Crystal record: Li2CuAs (Cmcm)

This crystal was derived from Na2CuAs (Cmcm) by replacing Na by Li.

We optimised the atoms and lattice with plane-wave PBEsol in GPAW, keeping the symmetry. For comparison we relaxed it with the machine-learned potential PET-MAD-S 1.6 and r2SCAN (GPAW).

Computing times, on virtual CPUs of a shared AMD EPYC server
Method | k-points | One run
PBEsol (GPAW) | 7×7×7 | 1.9 min on 2 CPUs
r2SCAN (GPAW) | 7×7×7 | 2.2 min on 6 CPUs
HSE06 (VASP) | 6×6×6 | not given
PET-MAD-S 1.6 | n/a | under 1 s on 1 CPU
One run is the wall time to compute the 8-atom cell from scratch, at fixed geometry with those k-points, plus any analysis of its bands, orbitals and charges, which differs between methods. HSE06 (VASP) takes its exact exchange from every second k-point along each axis.

The density of states is a broadened average over interpolated bands, and can be 20% or more from the value at the Fermi level itself.

Property | PBEsol | PET-MAD-S 1.6 | r2SCAN
Formation energy (eV/atom) | −0.486 | −0.575 | n/a
Volume per atom (Å³) | 15.54 | 15.72 | 15.94
Bulk modulus (GPa) | 44 | 41 | 43
Density of states within 0.4 eV of E_F (states/eV per atom) | 0.08 | n/a | n/a
Shear modulus (GPa) | 30 | 28 | 29
Debye temperature from elasticity (K) | 361 | 345 | 356

It has no band gap in PBEsol, and the states at the Fermi level are mainly Cu d and As p.

At 0 K, PBEsol in the program VASP finds no imaginary vibration at the zone centre.

The crystal is orthorhombic (Cmcm). Its primitive cell in fractional coordinates:
a, b, c = 5.063, 5.063, 4.9 Å; α, β, γ = 90°, 90°, 81.79°
Li 0.8295 0.5268 0.25
Li 0.1705 0.4732 0.75
Li 0.5268 0.8295 0.75
Li 0.4732 0.1705 0.25
Cu 0 0 0
Cu 0 0 0.5
As 0.2981 0.7019 0.25
As 0.7019 0.2981 0.75